Relaxed structures: BaSr4

In BaSr4, every Ba atom was replaced by Ca, Cs, La or Eu. Each began in the structure of BaSr4, and the atoms and the lattice relaxed within its symmetry.

CaSr4 (R-3m), relaxed in PBEsol (VASP):
{"group": "R-3m", "cell": {"a": 4.132, "c": 50.294}, "sites": [["Ca", "3a", 0, 0, 0], ["Sr", "6c", 0, 0, 0.2007], ["Sr", "6c", 0, 0, 0.3975]]}

CsSr4 (R-3m), relaxed in PBEsol (VASP):
{"group": "R-3m", "cell": {"a": 4.287, "c": 54.248}, "sites": [["Cs", "3a", 0, 0, 0], ["Sr", "6c", 0, 0, 0.1979], ["Sr", "6c", 0, 0, 0.4063]]}

CsSr4 (R-3m), relaxed in rev-vdW-DF2 (CP2K):
{"group": "R-3m", "cell": {"a": 4.349, "c": 55.142}, "sites": [["Cs", "3a", 0, 0, 0], ["Sr", "6c", 0, 0, 0.1979], ["Sr", "6c", 0, 0, 0.4064]]}

LaSr4 (R-3m), relaxed in PBEsol (VASP):
{"group": "R-3m", "cell": {"a": 4.033, "c": 50.258}, "sites": [["La", "3a", 0, 0, 0], ["Sr", "6c", 0, 0, 0.201], ["Sr", "6c", 0, 0, 0.3965]]}

CaSr4 (R-3m), held on the lattice of BaSr4, relaxed in r2SCAN (VASP):
{"group": "R-3m", "cell": {"a": 4.355, "c": 53.337}, "sites": [["Ca", "3a", 0, 0, 0], ["Sr", "6c", 0, 0, 0.2009], ["Sr", "6c", 0, 0, 0.3971]]}

CaSr4 (R-3m), held on the lattice of BaSr4, relaxed in PBEsol (VASP):
{"group": "R-3m", "cell": {"a": 4.223, "c": 51.754}, "sites": [["Ca", "3a", 0, 0, 0], ["Sr", "6c", 0, 0, 0.2008], ["Sr", "6c", 0, 0, 0.3973]]}
